Relaxed structures: TiSiO4

The amount of Al in TiSiO4 was varied, by putting it in place of one Si atom in cells of 48 and 24 atoms. In each cell the atoms and the lattice relaxed.

Al substituting for Si in TiSiO4 (F-43m), 12.5% Al, relaxed in PBE (VASP):
{"group": "F-43m", "cell": {"a": 15.974}, "sites": [["Al", "4a", 0, 0, 0], ["O", "16e", 0.0592, 0.0592, 0.4408], ["O", "16e", 0.0632, 0.0632, 0.9368], ["O", "48h", 0.0585, 0.1916, 0.8084], ["O", "48h", 0.0602, 0.1908, 0.3092], ["Si", "4b", 0, 0, 0.5], ["Si", "24g", 0.0011, 0.25, 0.25], ["Ti", "16e", 0.1249, 0.1249, 0.3751], ["Ti", "16e", 0.1267, 0.1267, 0.8733]]}

Al substituting for Si in TiSiO4 (F-43m), 25% Al, spin-polarized, relaxed in PBE (VASP):
{"group": "P-43m", "cell": {"a": 8.026}, "sites": [["Al", "1b", 0.5, 0.5, 0.5], ["O", "4e", 0.3737, 0.3737, 0.6263], ["O", "12i", 0.1166, 0.1166, 0.619], ["Si", "3d", 0, 0, 0.5], ["Ti", "4e", 0.2468, 0.2468, 0.7532]]}

Al substituting for Si in TiSiO4 (F-43m), 25% Al, spin-polarized, relaxed in r2SCAN (VASP):
{"group": "P-43m", "cell": {"a": 7.976}, "sites": [["Al", "1b", 0.5, 0.5, 0.5], ["O", "4e", 0.374, 0.374, 0.626], ["O", "12i", 0.1163, 0.1163, 0.6188], ["Si", "3d", 0, 0, 0.5], ["Ti", "4e", 0.2465, 0.2465, 0.7535]]}
